Tetragonal LiAg3Cl2Br2 from first principles

The starting structure is that of AgCl (Fm-3m), with 1/4 of the Ag replaced by Li and 1/2 of the Cl replaced by Br in one ordered arrangement.

How was it computed?
We optimised the atoms and lattice with plane-wave PBE in VASP, keeping the symmetry. We then ran the hybrid PBE0@PBE (GPAW) on the result. For comparison we relaxed it with the machine-learned potential PET-OMAD-S.

Computing times, on virtual CPUs of a shared server
Method | k-points | One run
PBE (VASP) | 7×7×3 | not given
rSCAN (Quantum ESPRESSO) | 7×7×3 | 7.4 min on 2 CPUs
PBE0@PBE (GPAW) | 4×4×2 | not given
PET-OMAD-S | n/a | under 1 s on 1 CPU
One run is the wall time to compute the 8-atom cell from scratch, at fixed geometry with those k-points, plus any analysis of its bands, orbitals and charges, which differs between methods.

A machine-learned potential finds that this structure, once disturbed, distorts and gains at least 7 meV per atom. The formation energy's elemental references include the Br2 molecule.

Where are the atoms?
The crystal is tetragonal (P4mm). Its primitive cell in fractional coordinates:
a, b, c = 4.021, 4.021, 11.355 Å; α, β, γ = 90°, 90°, 90°
Li 0.5 0.5 0.7665
Cl 0 0 0.7545
Cl 0.5 0.5 0.9826
Br 0 0 0.2404
Br 0.5 0.5 0.5085
Ag 0 0 0.9912
Ag 0.5 0.5 0.2446
Ag 0 0 0.5116

What does the calculation predict?
Property | Method and value
Band gap (eV) | PBE gives 0.86, PBE0@PBE gives 2.89
Formation energy (eV/atom) | PBE gives −0.736, PET-OMAD-S gives −0.729
Volume per atom (Å³) | PBE gives 22.95, PET-OMAD-S gives 21.17
Harmonic-mean electron mass (m_e) | PBE gives 0.260
Harmonic-mean hole mass (m_e) | PBE gives 0.58

In PBE the gap is indirect; the valence edge is mainly Ag d and Br p; the conduction edge is mainly Ag s. The tight-binding model GFN1-xTB disagrees on the harmonic-mean electron mass, giving 0.656 m_e.

What is known of its stability?
At 0 K, PBE finds it unstable, with imaginary vibration at the zone centre (down to 137i cm⁻¹).